Crystal record: TlPb2F5 (I4/mmm)

This crystal was built from CsPb2F5 (I4/mmm) by replacing Cs by Tl.

Structure relaxed by rev-vdW-DF2 in the program Quantum ESPRESSO. Also run on that structure: the hybrid HSE06 (VASP) and LDA (GPAW). Relaxed separately: r2SCAN+rVV10 (VASP).

Computing times, on virtual CPUs of a shared Intel Xeon server
Method | k-points | One run
rev-vdW-DF2 (Quantum ESPRESSO) | 6×6×6 | 3.1 min on 4 CPUs
LDA (GPAW) | 6×6×6 | not given
r2SCAN+rVV10 (VASP) | 6×6×6 | not given
HSE06 (VASP) | 3×3×3 | not given
HSE06+BSE (VASP) | 5×5×5 | not given
One run is the wall time to compute the 8-atom cell from scratch, at fixed geometry with those k-points, plus any analysis of its bands, orbitals and charges, which differs between methods. The time of a method with +BSE in its name includes its semilocal bands and screening, but not the run whose gap it borrows.

A machine-learned potential finds that this structure, once disturbed, distorts and gains at least 16 meV per atom. Spin-orbit coupling is left out of the properties listed below, though the crystal holds Pb and Tl.

The crystal is tetragonal (I4/mmm). Its primitive cell in POSCAR format:
TlPb2F5
1.0
-4.7024 0 0
0 4.7024 0
2.3512 -2.3512 -6.7382
F Tl Pb
5 1 2
Direct
0.5 0.5 0
0.8647 0.3647 0.7295
0.1353 0.6353 0.2705
0.3647 0.8647 0.7295
0.6353 0.1353 0.2705
0 0 0
0.6696 0.6696 0.3391
0.3304 0.3304 0.6609

Pb has 5 F at 2.29 to 2.40 Å.

At 0 K, rev-vdW-DF2 finds no imaginary vibration at the zone centre.

Property | rev-vdW-DF2 | HSE06 | r2SCAN+rVV10 | LDA
Band gap (eV) | 3.58 | 4.69 | 3.92 | 3.38
Formation energy (eV/atom) | −2.232 | n/a | −2.390 | n/a
Volume per atom (Å³) | 18.62 | n/a | 17.57 | n/a
Bulk modulus (GPa) | 31 | n/a | 41 | n/a
Harmonic-mean electron mass (m_e) | n/a | n/a | 0.486 | 0.495
Harmonic-mean hole mass (m_e) | n/a | n/a | 0.94 | 0.88

In rev-vdW-DF2 the gap is nearly direct; the valence edge is mainly F p and Pb s. Excitons were added by the Bethe-Salpeter equation (HSE06+BSE, in VASP), on PBEsol bands moved rigidly to the gap of HSE06. The equation's k-mesh and limited bands can put its refractive index 5% off, or 10% near the absorption edge. HSE06's gap is often 1 to 3 eV too narrow in a wide-gap crystal, and about 1 eV in a thin film, which puts the excitons too low by as much, and an index up to 15% too high. In HSE06+BSE, the mean refractive index at 589 nm is 2.15.